Monoclinic SnGePbSi5 from first principles

SnGePbSi5 was built from SnGeSi6 (P-42m; itself made from GeSi7 by substitution) by replacing 16.7% of the Si by Pb in an ordered pattern.

We optimised the atoms and lattice with plane-wave r2SCAN in our DFT code, keeping the symmetry. For comparison we relaxed it with PBEsol (VASP) and the machine-learned potential PET-OMAD-S.

Computing times, on virtual CPUs of a shared Intel Xeon (Granite Rapids) server
Method | k-points | One run
r2SCAN (our DFT code) | 7×7×7 | 3.9 min on 2 CPUs
r2SCAN (GPAW) | 7×7×7 | not given
PBEsol (VASP) | 7×7×7 | not given
PET-OMAD-S | n/a | under 1 s on 1 CPU
One run is the wall time to compute the 8-atom cell from scratch, at fixed geometry with those k-points, plus any analysis of its bands, orbitals and charges, which differs between methods.

The density of states is a broadened average over interpolated bands, and can be 20% or more from the value at the Fermi level itself.

Property | Method and value
Formation energy (eV/atom) | r2SCAN gives 0.203, PBEsol gives 0.204, PET-OMAD-S gives 0.194
Volume per atom (Å³) | r2SCAN gives 24.19, PBEsol gives 23.98, PET-OMAD-S gives 24.02
Bulk modulus (GPa) | PET-OMAD-S gives 65
Density of states within 0.4 eV of E_F (states/eV per atom) | r2SCAN gives 0.06, PBEsol gives 0.11

It has no band gap in r2SCAN.

At 0 K, PET-OMAD-S finds no imaginary vibration in a supercell of 64 atoms. In r2SCAN it is unstable against its elements.

{"space_group": "Cm (No. 8)", "abc_angstrom": [8.138, 8.211, 5.793], "angles": [90, 90.33, 90], "sites": [["Pb", "2a", 0.7585, 0, 0.2666], ["Si", "4b", 0.2494, 0.2348, 0.5133], ["Si", "4b", 0.0006, 0.2413, 0.7367], ["Si", "2a", 0.2423, 0, 0.2639], ["Ge", "2a", 0.0128, 0, 0.9848], ["Sn", "2a", 0.4865, 0, 0.9848]]}